Zr3In2S6 (C2/m)

The starting structure is a calculated one from the Alexandria database (agm005603131).

Method
r2SCAN: meta-GGA DFT (VASP), gave the structure
PBEsol: plane-wave DFT (VASP), relaxed for itself
PET-OMAD-S: machine-learned potential, relaxed for itself

Computing times, on virtual CPUs of a shared Intel Xeon server
Method | k-points | One run
r2SCAN (VASP) | 7×7×5 | not given
r2SCAN (GPAW) | 7×7×5 | 11 min on 8 CPUs
PBEsol (VASP) | 7×7×5 | not given
MVS (VASP) | 7×7×5 | not given
PET-OMAD-S | n/a | under 1 s on 1 CPU
One run is the wall time to compute the 11-atom cell from scratch, at fixed geometry with those k-points, plus any analysis of its bands, orbitals and charges, which differs between methods.

The formation energy's elemental references include the S8 molecule. The density of states is a broadened average over interpolated bands, and can be 20% or more from the value at the Fermi level itself.

Structure
The crystal is monoclinic (C2/m). Its primitive cell in JSON:
{"lattice_angstrom": [[0.8299, -3.0342, -5.4468], [0.8299, -3.0342, 5.4468], [-7.939, -0.0019, 0.0]], "species": ["S", "S", "S", "S", "S", "S", "Zr", "Zr", "Zr", "In", "In"], "fractional": [[0.2651, 0.2651, 0.3002], [0.7349, 0.7349, 0.6998], [0.0648, 0.3999, 0.7], [0.9352, 0.6001, 0.3], [0.6001, 0.9352, 0.3], [0.3999, 0.0648, 0.7], [0.0, 0.0, 0.5], [0.667, 0.333, 0.5], [0.333, 0.667, 0.5], [0.8334, 0.1666, 0.0], [0.1666, 0.8334, 0.0]]}

Properties
Property | r2SCAN | PBEsol | PET-OMAD-S
Formation energy (eV/atom) | −1.441 | −1.299 | −1.317
Volume per atom (Å³) | 23.86 | 22.48 | 22.62
Bulk modulus (GPa) | n/a | n/a | 43
Density of states within 0.4 eV of E_F (states/eV per atom) | 0.39 | 0.35 | n/a

It has no band gap in r2SCAN, and the states at the Fermi level are mainly Zr d.

Stability
At 0 K, PET-OMAD-S finds no imaginary vibration in a supercell of 44 atoms.